Relaxed structures: V2Fe

In V2Fe, every Fe atom was replaced by Mn, Co or Cu. Each began in the structure of V2Fe, and the atoms and the lattice relaxed within its symmetry.

V2Fe (P-3m1), relaxed in PBEsol (VASP):
{"group": "P-3m1", "cell": {"a": 4.049, "c": 4.943}, "sites": [["Fe", "2d", "1/3", "2/3", 0.6617], ["V", "1a", 0, 0, 0], ["V", "1b", 0, 0, 0.5], ["V", "2d", "1/3", "2/3", 0.1661]]}

V2Mn (P-3m1), relaxed in r2SCAN (VASP):
{"group": "P-3m1", "cell": {"a": 4.097, "c": 4.998}, "sites": [["Mn", "2d", "1/3", "2/3", 0.6679], ["V", "1a", 0, 0, 0], ["V", "1b", 0, 0, 0.5], ["V", "2d", "1/3", "2/3", 0.1717]]}

V2Mn (P-3m1), relaxed in PBEsol (VASP):
{"group": "P-3m1", "cell": {"a": 4.067, "c": 4.964}, "sites": [["Mn", "2d", "1/3", "2/3", 0.6674], ["V", "1a", 0, 0, 0], ["V", "1b", 0, 0, 0.5], ["V", "2d", "1/3", "2/3", 0.1708]]}

V2Co (P-3m1), spin-polarized, relaxed in PBEsol (VASP):
{"group": "P-3m1", "cell": {"a": 4.062, "c": 4.971}, "sites": [["Co", "2d", "1/3", "2/3", 0.6562], ["V", "1a", 0, 0, 0], ["V", "1b", 0, 0, 0.5], ["V", "2d", "1/3", "2/3", 0.162]]}

V2Cu (P-3m1), relaxed in PBEsol (VASP):
{"group": "P-3m1", "cell": {"a": 4.15, "c": 5.05}, "sites": [["Cu", "2d", "1/3", "2/3", 0.6577], ["V", "1a", 0, 0, 0], ["V", "1b", 0, 0, 0.5], ["V", "2d", "1/3", "2/3", 0.1571]]}
